Crystal record: LaFe2TiO6 (P3m1)

This crystal was built from LaY2ScO6 (P3m1; itself made from La2O3 by substitution) by replacing Y by Lu, then replacing Sc by Ti, then replacing Lu by Fe.

Structure relaxed by PBE in the program VASP.

Computing times, on virtual CPUs of a shared server
Method | k-points | One run
PBE (VASP) | 11×11×3 | 3.5 min on 8 CPUs
r2SCAN+rVV10 (VASP) | 11×11×3 | 12 min on 4 CPUs
One run is the wall time to compute the 10-atom cell from scratch, at fixed geometry with those k-points, plus any analysis of its bands, orbitals and charges, which differs between methods.

A machine-learned potential finds that this structure, once disturbed, distorts and gains at least 237 meV per atom. The density of states is a broadened average over interpolated bands, and can be 20% or more from the value at the Fermi level itself. PBE often misses the gap of magnetic compounds like this one. The spins were started parallel, and another order may lie lower.

The crystal is trigonal (P3m1). Its primitive cell in JSON:
{"lattice_angstrom": [[3.6165, 0.0, 0.0], [-1.8082, 3.132, 0.0], [0.0, 0.0, 10.3072]], "species": ["O", "O", "O", "O", "O", "O", "Ti", "Fe", "Fe", "La"], "fractional": [[0.0, 0.0, 0.1851], [0.6667, 0.3333, 0.3664], [0.3333, 0.6667, 0.9974], [0.0, 0.0, 0.6192], [0.6667, 0.3333, 0.7752], [0.3333, 0.6667, 0.5103], [0.6667, 0.3333, 0.5937], [0.0, 0.0, 0.3891], [0.6667, 0.3333, 0.1737], [0.0, 0.0, 0.89]]}

Property | PBE
Formation energy (eV/atom) | −1.997
Spin moment per atom (μB) | 0.90
Volume per atom (Å³) | 11.67
Density of states at E_F (states/eV per atom) | 0.22

It has no band gap in PBE, and the states at the Fermi level are mainly Fe d. The machine-learned potential MACE-MPA-0 has no result, as it relaxes the crystal to another structure.